Triclinic C10H5ClS3 from first principles

This crystal was built from C10H5ClO3 (P-1) by replacing O by S.

Structure relaxed by r2SCAN+D3(BJ) in our DFT code. Relaxed separately: the hybrid HSE06+D3 (VASP).

Computing times, on virtual CPUs of a shared AMD EPYC server
Method | k-points | One run
r2SCAN+D3(BJ) (our DFT code) | 8×5×2 | 2.3 min on 2 CPUs
r2SCAN+D3(BJ) (VASP) | 8×5×2 | not given
HSE06+D3 (VASP) | 4×2×1 | not given
RS-DDH (our DFT code) | 3×2×1 | 72 s on 1 CPU
One run is the wall time to compute the 38-atom cell from scratch, at fixed geometry with those k-points, plus any analysis of its bands, orbitals and charges, which differs between methods. One run of RS-DDH (our DFT code) leaves out the run for its permittivity. Semilocal runs correct the energies, forces and stresses of HSE06+D3 (VASP) for a coarse k-mesh, and a single run's time leaves them out.

The cell's proportions changed by 24% as it relaxed. The formation energy's elemental references include diamond-cubic C and the S8 molecule. HSE06+D3 (VASP): In tests on layered crystals, this functional mostly had a layer's own lattice within 1%, but put the layers 2 to 3% too far apart. The HSE06+D3 k-mesh is coarse, which can put its gap about 0.05 eV off.

Triclinic, P-1 (No. 2), with a = 3.915 Å, b = 7.007 Å, c = 18.387 Å, α = 93.2°, β = 92.4°, γ = 94.7°
H 2i (0.330, 0.467, 0.5606), 2i (0.037, 0.226, 0.1474), 2i (0.905, 0.429, 0.0468), 2i (0.420, 0.146, 0.8001), 2i (0.058, 0.083, 0.4041)
C 2i (0.265, 0.493, 0.6170), 2i (0.131, 0.663, 0.6370), 2i (0.030, 0.709, 0.7105), 2i (0.937, 0.364, 0.1587), 2i (0.866, 0.478, 0.1024), 2i (0.259, 0.344, 0.8821), 2i (0.319, 0.283, 0.8115), 2i (0.115, 0.581, 0.7681), 2i (0.249, 0.402, 0.7550), 2i (0.090, 0.797, 0.5806)
S 2i (0.341, 0.311, 0.6688), 2i (0.173, 0.095, 0.2703), 2i (0.749, 0.210, 0.4997)
Cl 2i (0.345, 0.198, 0.9523)

Property | Method and value
Band gap (eV) | r2SCAN+D3(BJ) gives 1.12, HSE06+D3 gives 2.07
Formation energy (eV/atom) | r2SCAN+D3(BJ) gives 0.046
Volume per atom (Å³) | r2SCAN+D3(BJ) gives 13.19, HSE06+D3 gives 13.96
Harmonic-mean electron mass (m_e) | HSE06+D3 gives 3.528

In r2SCAN+D3(BJ) the gap is nearly direct; the valence edge is mainly S p; the conduction edge is mainly C p and S p. The hybrid RS-DDH in our DFT code disagrees on the band gap, giving 2.59 eV. The machine-learned potential MACE-MPA-0+D3(BJ) has no result, as it relaxes the crystal to another structure.

In r2SCAN+D3(BJ) it is unstable against its elements.